Relaxed structures: Ti4Co7Ge6

The amount of Ni in Ti4Co7Ge6 was varied, by putting it in place of one Ti atom in cells of 34 and 17 atoms. In each cell the atoms and the lattice relaxed.

Ni substituting for Ti in Ti4Co7Ge6 (Im-3m), 12.5% Ni, relaxed in r2SCAN:
{"group": "R-3m", "cell": {"a": 10.652, "c": 13.223}, "sites": [["Co", "6c", 0, 0, 0.2575], ["Co", "18f", 0, 0.2507, 0], ["Co", "18g", 0, 0.2534, 0.5], ["Ge", "18h", 0.0992, 0.1984, 0.1418], ["Ge", "18h", 0.1049, 0.2098, 0.643], ["Ni", "3a", 0, 0, 0], ["Ti", "3b", 0, 0, 0.5], ["Ti", "9d", 0, 0.5, 0.5], ["Ti", "9e", 0, 0.5, 0]]}

Ni substituting for Ti in Ti4Co7Ge6 (Im-3m), 12.5% Ni, relaxed in PBEsol:
{"group": "R-3m", "cell": {"a": 10.607, "c": 13.175}, "sites": [["Co", "6c", 0, 0, 0.2578], ["Co", "18f", 0, 0.2499, 0], ["Co", "18g", 0, 0.2536, 0.5], ["Ge", "18h", 0.0988, 0.1975, 0.1424], ["Ge", "18h", 0.1047, 0.2095, 0.6432], ["Ni", "3a", 0, 0, 0], ["Ti", "3b", 0, 0, 0.5], ["Ti", "9d", 0, 0.5, 0.5], ["Ti", "9e", 0, 0.5, 0]]}

Ni substituting for Ti in Ti4Co7Ge6 (Im-3m), 12.5% Ni, relaxed in r2SCAN+SOC:
{"group": "R-3m", "cell": {"a": 10.652, "c": 13.221}, "sites": [["Co", "6c", 0, 0, 0.2574], ["Co", "18f", 0, 0.2507, 0], ["Co", "18g", 0, 0.2534, 0.5], ["Ge", "18h", 0.0992, 0.1985, 0.1418], ["Ge", "18h", 0.1049, 0.2097, 0.643], ["Ni", "3a", 0, 0, 0], ["Ti", "3b", 0, 0, 0.5], ["Ti", "9d", 0, 0.5, 0.5], ["Ti", "9e", 0, 0.5, 0]]}

Ni substituting for Ti in Ti4Co7Ge6 (Im-3m), 12.5% Ni, relaxed in HSE06:
{"group": "R-3m", "cell": {"a": 10.613, "c": 13.14}, "sites": [["Co", "6c", 0, 0, 0.2564], ["Co", "18f", 0, 0.2537, 0], ["Co", "18g", 0, 0.2533, 0.5], ["Ge", "18h", 0.0992, 0.1983, 0.1403], ["Ge", "18h", 0.1045, 0.2089, 0.643], ["Ni", "3a", 0, 0, 0], ["Ti", "3b", 0, 0, 0.5], ["Ti", "9d", 0, 0.5, 0.5], ["Ti", "9e", 0, 0.5, 0]]}

Ni substituting for Ti in Ti4Co7Ge6 (Im-3m), 12.5% Ni, relaxed in HISS:
{"group": "R-3m", "cell": {"a": 10.553, "c": 13.053}, "sites": [["Co", "6c", 0, 0, 0.256], ["Co", "18f", 0, 0.2547, 0], ["Co", "18g", 0, 0.2533, 0.5], ["Ge", "18h", 0.0994, 0.1988, 0.1396], ["Ge", "18h", 0.1045, 0.209, 0.6429], ["Ni", "3a", 0, 0, 0], ["Ti", "3b", 0, 0, 0.5], ["Ti", "9d", 0, 0.5, 0.5], ["Ti", "9e", 0, 0.5, 0]]}

Ni substituting for Ti in Ti4Co7Ge6 (Im-3m), 25% Ni, relaxed in r2SCAN:
{"group": "R-3m", "cell": {"a": 10.555, "c": 6.668}, "sites": [["Co", "3a", 0, 0, 0], ["Co", "18g", 0, 0.2532, 0.5], ["Ge", "18h", 0.0996, 0.1992, 0.2215], ["Ni", "3b", 0, 0, 0.5], ["Ti", "9d", 0, 0.5, 0.5]]}

Ni substituting for Ti in Ti4Co7Ge6 (Im-3m), 25% Ni, relaxed in PBEsol:
{"group": "R-3m", "cell": {"a": 10.51, "c": 6.648}, "sites": [["Co", "3a", 0, 0, 0], ["Co", "18g", 0, 0.2527, 0.5], ["Ge", "18h", 0.0994, 0.1987, 0.2205], ["Ni", "3b", 0, 0, 0.5], ["Ti", "9d", 0, 0.5, 0.5]]}

Ni substituting for Ti in Ti4Co7Ge6 (Im-3m), 25% Ni, relaxed in r2SCAN+SOC:
{"group": "R-3m", "cell": {"a": 10.555, "c": 6.669}, "sites": [["Co", "3a", 0, 0, 0], ["Co", "18g", 0, 0.2532, 0.5], ["Ge", "18h", 0.0996, 0.1992, 0.2214], ["Ni", "3b", 0, 0, 0.5], ["Ti", "9d", 0, 0.5, 0.5]]}

Ni substituting for Ti in Ti4Co7Ge6 (Im-3m), 25% Ni, relaxed in HSE06:
{"group": "R-3m", "cell": {"a": 10.52, "c": 6.625}, "sites": [["Co", "3a", 0, 0, 0], ["Co", "18g", 0, 0.2557, 0.5], ["Ge", "18h", 0.0988, 0.1977, 0.2245], ["Ni", "3b", 0, 0, 0.5], ["Ti", "9d", 0, 0.5, 0.5]]}

Ni substituting for Ti in Ti4Co7Ge6 (Im-3m), 25% Ni, relaxed in HISS:
{"group": "R-3m", "cell": {"a": 10.462, "c": 6.577}, "sites": [["Co", "3a", 0, 0, 0], ["Co", "18g", 0, 0.2565, 0.5], ["Ge", "18h", 0.0988, 0.1976, 0.2259], ["Ni", "3b", 0, 0, 0.5], ["Ti", "9d", 0, 0.5, 0.5]]}
